Trigonal NiCoCu2 from first principles

This crystal was derived from IrCoCu2 (R3m; itself made from Ir by substitution) by replacing Ir by Ni.

The geometry is from PBEsol (VASP, 500 eV cutoff) under symmetry constraints. Values from the machine-learned potential MACE-MPA-0 follow a separate relaxation.

Computing times, on virtual CPUs of a shared Intel Xeon (Granite Rapids) server
Method | k-points | One run
PBEsol (VASP) | 17×17×17 | 3.6 min on 6 CPUs
MACE-MPA-0 | n/a | under 1 s on 1 CPU
One run is the wall time to compute the 4-atom cell from scratch, at fixed geometry with those k-points, plus any analysis of its bands, orbitals and charges, which differs between methods.

The density of states is a broadened average over interpolated bands, and can be 20% or more from the value at the Fermi level itself. The Fermi velocity is from interpolated bands, which at times puts it 10 to 20% too low. The spins were started parallel, and another order may lie lower.

{"space_group": "R3m (No. 160, hexagonal axes)", "abc_angstrom": [2.478, 2.478, 24.487], "angles": [90, 90, 120], "sites": [["Co", "3a", 0, 0, 0.252], ["Cu", "3a", 0, 0, 0.7489], ["Cu", "3a", 0, 0, 0.5008], ["Ni", "3a", 0, 0, 0.9983]]}

Property | PBEsol | MACE-MPA-0
Formation energy (eV/atom) | 0.047 | 0.038
Spin moment per atom (μB) | 0.54 | n/a
Volume per atom (Å³) | 10.85 | 11.44
Bulk modulus (GPa) | n/a | 161
Density of states at E_F (states/eV per atom) | 0.91 | n/a
Mean Fermi velocity (10⁵ m/s) | 3.3 | n/a

It has no band gap in PBEsol, and the states at the Fermi level are mainly Co d and Ni d.

At 0 K, MACE-MPA-0 finds no imaginary vibration in a supercell of 64 atoms. In PBEsol it is unstable against its elements.